Computed properties of NaLiTi4O6 (P-3m1)

This crystal was built from NaTi2O3 (P-3m1) by making a 1 + 1 superlattice of Na and Li (0001) planes (on the ordered crystal's own axes).

VASP relaxed the cell in PBE, with PBE PAW potentials (Li_sv, O, Na_pv, Ti_sv), a 520 eV cutoff, Gaussian smearing of 0.1 eV. A copy was also relaxed with the machine-learned potential SevenNet-l3i5.

Computing times, on virtual CPUs of a shared server
Method | k-points | One run
PBE (VASP) | 12×12×2 | not given
TPSS (Quantum ESPRESSO) | 12×12×2 | 6.6 min on 12 CPUs
SevenNet-l3i5 | n/a | 1.6 s on 1 CPU
One run is the wall time to compute the 12-atom cell from scratch, at fixed geometry with those k-points, plus any analysis of its bands, orbitals and charges, which differs between methods.

The density of states is a broadened average over interpolated bands, and can be 20% or more from the value at the Fermi level itself. The k-mesh alone can make changes of about 3% in the density of states, so its trend here is hardly resolved. A review of the runs doubts the density of states, as the average over energy may be far from the value at the Fermi level itself, and can even change the other way.

The crystal is trigonal (P-3m1). Its primitive cell in POSCAR format:
NaLiTi4O6
1.0
3.0336 0 0
-1.5168 2.6272 0
0 0 15.0899
O Li Na Ti
6 1 1 4
Direct
0.3333 0.6667 0.337
0.3333 0.6667 0.8571
0 0 0.0099
0 0 0.4901
0.6667 0.3333 0.163
0.6667 0.3333 0.6429
0 0 0.25
0 0 0.75
0.3333 0.6667 0.0868
0.3333 0.6667 0.567
0.6667 0.3333 0.4132
0.6667 0.3333 0.933

At 0 K, SevenNet-l3i5 finds it unstable, with imaginary vibration in a supercell of 48 atoms (down to 187i cm⁻¹).

Property | PBE | SevenNet-l3i5
Formation energy (eV/atom) | −2.494 | −2.502
Volume per atom (Å³) | 10.02 | 9.92
Bulk modulus (GPa) | n/a | 126
Density of states within 0.4 eV of E_F (states/eV per atom) | 0.35 | n/a

It has no band gap in PBE, and the states at the Fermi level are mainly Ti d.